Relaxed structures: In3GaN4

One point defect at a time was put into In3GaN4: N vacancy (site 1 of 4); In interstitial; Li interstitial. The perfect cell has 32 atoms. Its lattice was held, and the atoms relaxed.

A neutral N vacancy (site 1 of 4) in In3GaN4 (R3m), 32-atom cell, relaxed in PBEsol:
{"group": "R3m", "cell": {"a": 6.879, "c": 33.871}, "sites": [["Ga", "3a", 0, 0, 0.2508], ["Ga", "9b", 0.1672, 0.3344, 0.5841], ["In", "3a", 0, 0, 0.5025], ["In", "3a", 0, 0, 0.7506], ["In", "3a", 0, 0, 0.9986], ["In", "9b", 0.0006, 0.5003, 0.9971], ["In", "9b", 0.0116, 0.5058, 0.7493], ["In", "9b", 0.1668, 0.3336, 0.8366], ["N", "3a", 0, 0, 0.3076], ["N", "3a", 0, 0, 0.5674], ["N", "3a", 0, 0, 0.8138], ["N", "9b", 0.0012, 0.5006, 0.0607], ["N", "9b", 0.0014, 0.5007, 0.8127], ["N", "9b", 0.1667, 0.3334, 0.9008], ["N", "9b", 0.1675, 0.335, 0.6414]]}

A neutral In interstitial in In3GaN4 (R3m), 32-atom cell, relaxed in PBEsol:
33
Lattice="-3.4394 5.9571 0 -3.4394 -5.9571 0 0 3.9714 11.2904" pbc="T T T"
In -3.514 -0.199 0.019
In -1.847 2.791 -0.001
In -3.475 5.868 0.06
N -3.544 3.852 0.665
N -3.584 -2.192 0.811
N -1.813 0.817 0.788
N -5.167 0.898 0.797
Ga -3.58 -2.234 2.736
Ga -2.014 0.599 2.656
Ga -4.871 0.98 2.66
In -3.619 3.835 2.756
N -2.134 -1.215 3.358
N -5.207 -0.954 3.367
N -3.306 1.801 3.379
N -6.213 2.146 3.611
Ga -3.495 6.37 3.876
In -5.073 -1.031 5.548
In -1.763 -1.018 5.508
In -3.338 1.941 5.528
In -6.675 2.203 5.788
N -3.405 6.019 6.11
N -3.415 -0.012 6.322
N -1.659 2.974 6.314
N -4.9 3.064 6.427
In -3.461 -0.067 8.44
In -3.462 5.896 8.356
In -5.12 2.93 8.536
In -1.702 2.933 8.465
N -1.733 0.925 9.136
N -3.422 -2.034 9.22
N -5.194 0.907 9.162
N -3.401 3.946 9.206
In -1.831 0.873 11.259

A neutral Li interstitial in In3GaN4 (R3m), 32-atom cell, relaxed in PBEsol:
{"group": "R3m", "cell": {"a": 6.879, "c": 33.871}, "sites": [["Ga", "3a", 0, 0, 0.7448], ["Ga", "9b", 0.1726, 0.3451, 0.0765], ["In", "3a", 0, 0, 0.2452], ["In", "3a", 0, 0, 0.4902], ["In", "3a", 0, 0, 0.9971], ["In", "9b", 0.0033, 0.5016, 0.2452], ["In", "9b", 0.011, 0.5055, 0.4941], ["In", "9b", 0.1668, 0.3335, 0.3304], ["Li", "3a", 0, 0, 0.1167], ["N", "3a", 0, 0, 0.0612], ["N", "3a", 0, 0, 0.3082], ["N", "3a", 0, 0, 0.5534], ["N", "3a", 0, 0, 0.8017], ["N", "9b", 0.0002, 0.5001, 0.0615], ["N", "9b", 0.0004, 0.5002, 0.3082], ["N", "9b", 0.0011, 0.5005, 0.5562], ["N", "9b", 0.01, 0.505, 0.8012]]}
